Relaxed structures: W5S6Se4

Sheets with different numbers of layers were taken from layered W5S6Se4, stacked as in the bulk. Each sheet stands free in vacuum, and its atoms and in-plane lattice relaxed.

W5S6Se4 (Cm), relaxed in PBE+D3(BJ) (VASP):
{"group": "Cm", "cell": {"a": 12.571, "b": 3.209, "c": 14.45, "beta": 107.91}, "sites": [["S", "2a", 0.0456, 0.5, 0.3446], ["S", "2a", 0.1894, 0, 0.1217], ["S", "2a", 0.2844, 0.5, 0.3183], ["S", "2a", 0.3573, 0, 0.9521], ["S", "2a", 0.3779, 0, 0.5149], ["S", "2a", 0.4509, 0.5, 0.1485], ["Se", "2a", 0.1032, 0.5, 0.9196], ["Se", "2a", 0.132, 0, 0.5461], ["Se", "2a", 0.2424, 0.5, 0.7527], ["Se", "2a", 0.4934, 0.5, 0.7134], ["W", "2a", 0.0065, 0, 0.0035], ["W", "2a", 0.1016, 0.5, 0.1999], ["W", "2a", 0.196, 0, 0.3962], ["W", "2a", 0.2957, 0.5, 0.5968], ["W", "2a", 0.4048, 0, 0.803]]}

A sheet of W5S6Se4 (Cm), 1 layer, relaxed in PBE+D3(BJ) (VASP):
15
Lattice="13.9673 -0.0002 0 -0.3688 3.1887 0 0 0 16.5451" pbc="T T F"
Se 6.286 2.343 6.474
Se 3.617 0.418 6.578
S 9.251 1.07 6.665
S 11.772 2.977 6.732
S 0.681 1.694 6.801
W 5.552 0.642 8.212
W 8.131 2.556 8.208
W 11.024 1.275 8.279
W 2.539 1.909 8.316
W 13.551 3.183 8.342
S 6.297 2.344 9.743
S 9.172 1.061 9.798
S 11.699 2.969 9.866
Se 3.741 0.433 9.985
Se 0.702 1.697 10.07

A sheet of W5S6Se4 (Cm), 2 layers, relaxed in PBE+D3(BJ) (VASP):
30
Lattice="13.9648 -0.0002 0 -0.3688 3.1882 0 0 0 22.7745" pbc="T T F"
Se 3.613 0.418 6.543
Se 6.29 2.343 6.466
S 9.24 1.069 6.677
S 11.742 2.974 6.73
S 0.658 1.692 6.768
W 5.542 0.641 8.191
W 8.123 2.555 8.218
W 11.012 1.274 8.288
W 2.52 1.907 8.273
W 13.534 3.181 8.317
S 6.276 2.341 9.731
S 9.163 1.06 9.812
Se 3.715 0.43 9.937
S 11.701 2.969 9.867
Se 0.692 1.695 10.037
Se 5.658 0.654 12.738
Se 2.626 1.919 12.852
S 8.243 2.569 12.898
S 0.058 0.007 13.041
S 11.142 1.289 12.952
W 7.507 0.868 14.452
W 4.56 2.143 14.475
W 10.025 2.775 14.499
W 1.906 0.22 14.572
W 12.916 1.494 14.571
S 5.681 0.657 16.002
S 8.186 2.562 16.034
S 11.064 1.28 16.087
Se 2.74 1.932 16.243
Se 0.058 0.007 16.309
